Computed properties of SiGe2S6 (Fdd2)

SiGe2S6 was built from GeS2 (Fdd2) by replacing 33.3% of the Ge by Si in an ordered pattern.

Structure relaxed by r2SCAN in our DFT code. Also run on that structure: the hybrid HSE06 (VASP). Relaxed separately: PBEsol (our DFT code).

Computing times, on virtual CPUs of a shared Intel Xeon server
Method | k-points | One run
r2SCAN (our DFT code) | 4×4×4 | 3.5 min on 2 CPUs
PBEsol (our DFT code) | 4×4×4 | 4.9 min on 1 CPU
HSE06 (VASP) | 2×2×2 | not given
One run is the wall time to compute the 18-atom cell from scratch, at fixed geometry with those k-points, plus any analysis of its bands, orbitals and charges, which differs between methods.

The formation energy's elemental references include the S8 molecule.

The crystal is orthorhombic (Fdd2). Its primitive cell in extended XYZ format, in Å:
18
Lattice="5.5801 0 3.978 5.5801 0 -3.978 0 11.1312 3.978" pbc="T T T"
S 6.105 1.569 -2.691
S 5.055 9.562 1.287
S 2.265 7.135 3.276
S 3.315 3.996 3.276
S 6.538 2.937 1.813
S 4.622 8.194 5.791
S 7.412 8.502 3.802
S 3.748 2.629 -0.176
S 6.633 5.052 4.765
S 4.528 6.08 0.787
S 1.737 10.617 2.776
S 3.843 0.514 2.776
Si 5.58 0 3.909
Si 2.79 5.566 1.92
Ge 6.802 8.608 5.943
Ge 4.358 2.523 1.965
Ge 1.568 3.043 -0.024
Ge 9.592 8.088 3.954

At 0 K, r2SCAN finds no imaginary vibration at the zone centre.

Property | Method and value
Band gap (eV) | r2SCAN gives 2.67, HSE06 gives 3.51, PBEsol gives 2.20
Formation energy (eV/atom) | r2SCAN gives −0.540, PBEsol gives −0.457
Volume per atom (Å³) | r2SCAN gives 27.45, PBEsol gives 26.92
Mean static permittivity | r2SCAN gives 6.0, PBEsol gives 6.7

In r2SCAN the gap is nearly direct; the valence edge is mainly S p; the conduction edge is mainly S p and Ge s. The machine-learned potential PET-OMat-S+D3(BJ) has no result, as it relaxes the crystal to another structure.